Relaxed structures: Y2Pt3CuGe4

One point defect at a time was put into Y2Pt3CuGe4: Cu-on-Y antisite; Pt vacancy (4-fold site); Y-on-Pt antisite (5-fold site). The perfect cell has 30 atoms. Its lattice was held, and the atoms relaxed.

Y2Pt3CuGe4 (P-4m2), relaxed in r2SCAN:
{"group": "P-4m2", "cell": {"a": 4.206, "c": 10.242}, "sites": [["Cu", "1b", 0.5, 0.5, 0], ["Ge", "1c", 0.5, 0.5, 0.5], ["Ge", "1d", 0, 0, 0.5], ["Ge", "2g", 0, 0.5, 0.1311], ["Pt", "1a", 0, 0, 0], ["Pt", "2g", 0, 0.5, 0.3689], ["Y", "2g", 0, 0.5, 0.7585]]}

Y2Pt3CuGe4 (P-4m2), relaxed in PBEsol:
{"group": "P-4m2", "cell": {"a": 4.172, "c": 10.241}, "sites": [["Cu", "1b", 0.5, 0.5, 0], ["Ge", "1c", 0.5, 0.5, 0.5], ["Ge", "1d", 0, 0, 0.5], ["Ge", "2g", 0, 0.5, 0.1309], ["Pt", "1a", 0, 0, 0], ["Pt", "2g", 0, 0.5, 0.367], ["Y", "2g", 0, 0.5, 0.7591]]}

A neutral Cu-on-Y antisite in Y2Pt3CuGe4 (P-4m2), 30-atom cell, relaxed in r2SCAN:
30
Lattice="-4.2063 -4.2063 0 -8.4126 4.2063 0 0 0 -10.242" pbc="T T T"
Cu -6.309 -2.103 -10.201
Pt -12.576 0.036 -10.225
Pt -8.456 -0.036 -10.225
Pt -4.206 0 -10.175
Cu -10.53 2.085 -10.216
Cu -6.295 2.122 -10.216
Ge -6.335 0.002 -8.863
Ge -2.078 -0.002 -8.863
Ge -10.516 0 -8.812
Cu -8.413 2.103 -8.757
Y -8.416 -2.091 -7.709
Y -4.202 -2.115 -7.709
Pt -10.516 0 -6.389
Pt -6.284 -0.035 -6.421
Pt -2.128 0.035 -6.421
Ge -2.098 -2.084 -5.123
Ge -8.399 -0.002 -5.111
Ge -4.206 0 -5.06
Ge -0.013 0.002 -5.111
Ge -6.315 2.084 -5.123
Ge -6.309 -2.103 -5.038
Pt -8.413 2.103 -3.776
Pt -4.19 -2.103 -3.735
Pt -4.222 2.103 -3.735
Y -10.516 0 -2.519
Y -6.315 -0.004 -2.436
Y -2.097 0.004 -2.436
Ge -4.225 -2.08 -1.305
Ge -8.413 2.103 -1.342
Ge -4.187 2.08 -1.305

A neutral Cu-on-Y antisite in Y2Pt3CuGe4 (P-4m2), 30-atom cell, relaxed in PBEsol:
30
Lattice="-4.1717 -4.1717 0 -8.3431 4.1714 0 0 0 -10.2408" pbc="T T T"
Cu -6.257 -2.086 -10.198
Pt -12.469 0.029 -10.226
Pt -8.389 -0.029 -10.226
Pt -4.172 0 -10.171
Cu -10.446 2.066 -10.224
Cu -6.24 2.105 -10.224
Ge -6.29 0.006 -8.868
Ge -2.054 -0.007 -8.868
Ge -10.429 0 -8.814
Cu -8.343 2.086 -8.724
Y -8.342 -2.08 -7.713
Y -4.173 -2.092 -7.713
Pt -10.429 0 -6.411
Pt -6.238 -0.027 -6.444
Pt -2.105 0.027 -6.444
Ge -2.082 -2.07 -5.117
Ge -8.332 -0.003 -5.107
Ge -4.172 0 -5.066
Ge -0.012 0.003 -5.107
Ge -6.261 2.07 -5.117
Ge -6.257 -2.086 -5.046
Pt -8.343 2.086 -3.754
Pt -4.159 -2.084 -3.716
Pt -4.185 2.084 -3.716
Y -10.429 0 -2.512
Y -6.261 -0.004 -2.429
Y -2.082 0.004 -2.429
Ge -4.194 -2.063 -1.305
Ge -8.343 2.086 -1.339
Ge -4.149 2.063 -1.305

A neutral Pt vacancy (4-fold site) in Y2Pt3CuGe4 (P-4m2), 30-atom cell, relaxed in r2SCAN:
{"group": "C222", "cell": {"a": 5.949, "b": 17.846, "c": 10.242}, "sites": [["Cu", "2b", 0, 0.5, 0], ["Cu", "4g", 0, 0.1658, 0], ["Ge", "2c", 0, 0.5, 0.5], ["Ge", "2d", 0, 0, 0.5], ["Ge", "4h", 0, 0.1661, 0.5], ["Ge", "4h", 0, 0.3344, 0.5], ["Ge", "4k", 0.25, 0.25, 0.1305], ["Ge", "8l", 0.2394, 0.0803, 0.8758], ["Pt", "4g", 0, 0.3337, 0], ["Pt", "4k", 0.25, 0.25, 0.3687], ["Pt", "8l", 0.2496, 0.0825, 0.6345], ["Y", "4k", 0.25, 0.25, 0.7614], ["Y", "8l", 0.2457, 0.4165, 0.2371]]}

A neutral Pt vacancy (4-fold site) in Y2Pt3CuGe4 (P-4m2), 30-atom cell, relaxed in PBEsol:
{"group": "C222", "cell": {"a": 5.9, "b": 17.698, "c": 10.241}, "sites": [["Cu", "2b", 0, 0.5, 0], ["Cu", "4g", 0, 0.1673, 0], ["Ge", "2c", 0, 0.5, 0.5], ["Ge", "2d", 0, 0, 0.5], ["Ge", "4h", 0, 0.1656, 0.5], ["Ge", "4h", 0, 0.3345, 0.5], ["Ge", "4k", 0.25, 0.25, 0.1301], ["Ge", "8l", 0.2314, 0.0781, 0.8785], ["Pt", "4g", 0, 0.3353, 0], ["Pt", "4k", 0.25, 0.25, 0.367], ["Pt", "8l", 0.2496, 0.4172, 0.6379], ["Y", "4k", 0.25, 0.25, 0.7622], ["Y", "8l", 0.2438, 0.4163, 0.2367]]}

A neutral Y-on-Pt antisite (5-fold site) in Y2Pt3CuGe4 (P-4m2), 30-atom cell, relaxed in r2SCAN:
30
Lattice="-4.2063 -4.2063 0 -8.4126 4.2063 0 0 0 -10.242" pbc="T T T"
Cu -6.378 -1.917 -10.195
Pt -8.342 0.064 -10.181
Pt -4.366 0.074 -10.21
Cu -6.372 2.006 -10.226
Cu -10.394 2.054 -10.181
Ge -10.473 -0.058 -8.96
Ge -2.143 0.051 -9.03
Ge -6.355 0.015 -8.69
Y -4.239 -2.051 -8.083
Y -8.475 2.034 -7.788
Y -4.155 2.056 -7.71
Pt -10.523 -0.404 -6.59
Pt -2.26 0.046 -6.582
Pt -6.289 -0.048 -6.276
Ge -4.254 -3.718 -5.723
Ge -2.377 -2.231 -5.671
Ge -8.501 -0.054 -5.082
Ge -6.188 -2.14 -4.979
Ge -4.15 -0.072 -4.951
Ge -6.144 2.021 -4.9
Y -8.732 2.612 -4.073
Pt -3.919 -2.289 -3.608
Pt -8.231 -2.131 -3.64
Y -6.238 -0.039 -2.5
Y -10.394 -0.038 -2.344
Y -2.288 0.114 -2.084
Ge -8.357 2.032 -1.436
Ge -4.235 -2.134 -1.199
Ge -8.449 -2.029 -1.241
Pt -8.36 4.07 0.001

A neutral Y-on-Pt antisite (5-fold site) in Y2Pt3CuGe4 (P-4m2), 30-atom cell, relaxed in PBEsol:
30
Lattice="-4.1717 -4.1717 0 -8.3431 4.1714 0 0 0 -10.2408" pbc="T T T"
Cu -6.29 -2.007 -10.171
Pt -4.244 0.015 -10.168
Pt -8.161 -0.096 -10.089
Cu -6.196 1.913 -10.085
Ge -10.458 0.063 -9.23
Ge -2.103 0.022 -8.928
Ge -6.2 -0.063 -8.611
Y -4.15 -2.124 -7.985
Y -8.346 2.038 -7.849
Y -4.057 1.983 -7.586
Pt -10.239 -0.294 -6.879
Pt -2.086 -0.006 -6.506
Pt -6.239 -0.014 -6.184
Ge -10.579 1.883 -5.653
Ge -3.997 -3.989 -5.629
Ge -8.478 0.13 -5.052
Ge -6.144 -2.171 -4.962
Ge -4.078 -0.072 -4.975
Ge -6.373 2.196 -4.989
Pt -3.902 -2.286 -3.698
Pt -8.324 -2.056 -3.74
Y -8.925 2.663 -3.705
Y -6.247 -0.008 -2.558
Y -10.344 -0.088 -2.281
Y -2.398 0.282 -2.197
Ge -4.256 -2.033 -1.331
Ge -4.284 2.125 -1.288
Ge -8.179 1.904 -1.232
Pt -0.12 -0.044 -0.18
Cu -2.085 -1.956 -0.131
